Computed properties of BaCuAl3 (I4mm)

This crystal was modelled from BaCuSn3 (I4mm) by replacing Sn by Al.

Method
r2SCAN: meta-GGA DFT, gave the structure
PBEsol: plane-wave DFT, relaxed for itself

Computing times, on virtual CPUs of a shared AMD EPYC server
Method | k-points | One run
r2SCAN | 8×8×8 | 40 s on 1 CPU
PBEsol | 8×8×8 | 31 s on 1 CPU
r2SCAN+SOC | 8×8×8 | 1.7 min on 1 CPU
HSE06 | 7×7×7 | 48 s on 4 CPUs
One run is the wall time to compute the 5-atom cell from scratch, at fixed geometry with those k-points, plus any analysis of its bands, orbitals and charges, which differs between methods.

The plasma energy is the unscreened one, from the bands' slopes on the Fermi surface, which was sampled on a fine grid of its own, and not on the k-mesh. It is not the plasmon's energy, which is shifted by transitions between bands. Among metals that have been measured, Drude fits to optical data mostly come within 10% of such values for simple and noble metals. They are up to about 40% lower for transition metals and their compounds, and lower still for strongly correlated ones. The mean over directions is a root mean square. The resistivity is only the part that phonons cause in a perfect, ordered crystal, by the Boltzmann equation with harmonic phonons and no thermal expansion. In tests, half of 74 compounds measured 1.1 to 2 times r2SCAN's value, or 1.2 to 2.1 times PBEsol's, in part from their defects. A quarter measured more, carbides often several times as much, and a few about a third less than was computed. The mean over directions is the inverse of the mean conductivity, and is near a polycrystal's value.

Structure
The crystal is tetragonal, I4mm (No. 107), with a = 4.406 Å, c = 11.332 Å. Its sites are Cu 2a (0, 0, 0.6396); Al 2a (0, 0, 0.3983), 4b (0, 1/2, 0.2546); Ba 2a (0, 0, 0.0115).

Properties
Property | Method and value
Formation energy (eV/atom) | r2SCAN gives −0.241, PBEsol gives −0.229
Volume per atom (Å³) | r2SCAN gives 21.99, PBEsol gives 21.29
Resistivity from phonons at 300 K (mean over directions), in μΩ cm | r2SCAN gives 23.0, PBEsol gives 22.7
Drude plasma energy (mean over directions), in eV | r2SCAN gives 5.04, PBEsol gives 4.91

It has no band gap in r2SCAN. It has none in HSE06 either.

Stability
At 0 K, r2SCAN finds no imaginary vibration in a supercell of 135 atoms.